Computed properties of WAl2B2 (Imm2)

WAl2B2 was modelled from CrAl2B2 (Imm2; itself made from CrB4 by substitution) by replacing Cr by W.

Method
The geometry is from PBEsol (GPAW, 550 eV cutoff) under symmetry constraints. Values from the machine-learned potential PET-OMat-S follow a separate relaxation.

Computing times, on virtual CPUs of a shared server
Method | k-points | One run
PBEsol (GPAW) | 13×13×13 | 2.4 min on 4 CPUs
r2SCAN (GPAW) | 13×13×13 | 7.4 min on 4 CPUs
PET-OMat-S | n/a | under 1 s on 1 CPU
One run is the wall time to compute the 5-atom cell from scratch, at fixed geometry with those k-points, plus any analysis of its bands, orbitals and charges, which differs between methods.

A machine-learned potential finds that this structure, once disturbed, distorts and gains at least 43 meV per atom. Spin-orbit coupling is left out of the properties listed below, though the crystal holds W.

Structure
The crystal is orthorhombic (Imm2). Its primitive cell in POSCAR format:
WAl2B2
1.0
-1.5918 3.5597 2.7433
1.5918 -3.5597 2.7433
1.5918 3.5597 -2.7433
B Al W
2 2 1
Direct
0.593 0.2135 0.3795
0.834 0.2135 0.6205
0.1284 0.8014 0.327
0.4744 0.8014 0.673
0.9701 0.9701 0

Properties
Band gap (eV): PBEsol gives 0.05
Formation energy (eV/atom): PBEsol gives 0.123, PET-OMat-S gives 0.140
Volume per atom (Å³): PBEsol gives 12.44, PET-OMat-S gives 12.70

Stability
At 0 K, PET-OMat-S finds it unstable against strain. In PBEsol it is unstable against its elements.